Relaxed structures: TaS2

In a sheet of TaS2, every S atom was replaced by O, Se or Te. Each began in the structure of TaS2, and the atoms and the in-plane lattice relaxed within its symmetry.

A sheet of TaO2, relaxed in PBE (VASP):
3
Lattice="2.9793 0 0 -1.4897 2.5802 0 0 0 15.573" pbc="T T F"
O 1.49 0.86 6.603
Ta 0 1.72 7.787
O 1.49 0.86 8.97

A sheet of TaSe2, relaxed in PBE (VASP):
3
Lattice="3.4732 0 0 -1.7366 3.0079 0 0 0 16.3036" pbc="T T F"
Se 1.737 1.003 6.475
Ta 0 2.005 8.152
Se 1.737 1.003 9.829

A sheet of TaTe2, relaxed in PBE (VASP):
3
Lattice="3.7031 0 0 -1.8516 3.207 0 0 0 16.5933" pbc="T T F"
Te 1.852 1.069 6.465
Ta 0 2.138 8.297
Te 1.852 1.069 10.128

A sheet of TaSe2, held on the lattice of TaS2, relaxed in PBE (VASP):
3
Lattice="3.3403 0 0 -1.6701 2.8927 0 0 0 16.1337" pbc="T T F"
Se 1.67 0.964 6.345
Ta 0 1.929 8.067
Se 1.67 0.964 9.789
